Relaxed structures: Ti3CN2

One point defect at a time was put into Ti3CN2: C vacancy; Ti vacancy (next to 4 C and 2 N). The perfect cell has 30 atoms. Its lattice was held, and the atoms relaxed.

A neutral C vacancy in Ti3CN2 (I4/mmm), 30-atom cell, relaxed in PBEsol (VASP):
{"group": "I4/m", "cell": {"a": 6.688, "c": 12.736}, "sites": [["C", "8h", 0.1006, 0.302, 0.5], ["N", "4e", 0, 0, 0.3321], ["N", "16i", 0.0996, 0.2984, 0.1667], ["Ti", "2b", 0, 0, 0.5], ["Ti", "4e", 0, 0, 0.1761], ["Ti", "8h", 0.1055, 0.3093, 0], ["Ti", "16i", 0.1048, 0.304, 0.3349]]}

A neutral Ti vacancy (next to 4 C and 2 N) in Ti3CN2 (I4/mmm), 30-atom cell, relaxed in PBEsol (VASP):
{"group": "I4/m", "cell": {"a": 6.688, "c": 12.736}, "sites": [["C", "2b", 0, 0, 0.5], ["C", "8h", 0.1004, 0.3023, 0], ["N", "4e", 0, 0, 0.1747], ["N", "16i", 0.1011, 0.3001, 0.3335], ["Ti", "4e", 0, 0, 0.338], ["Ti", "8h", 0.108, 0.3012, 0.5], ["Ti", "16i", 0.0968, 0.2955, 0.1627]]}
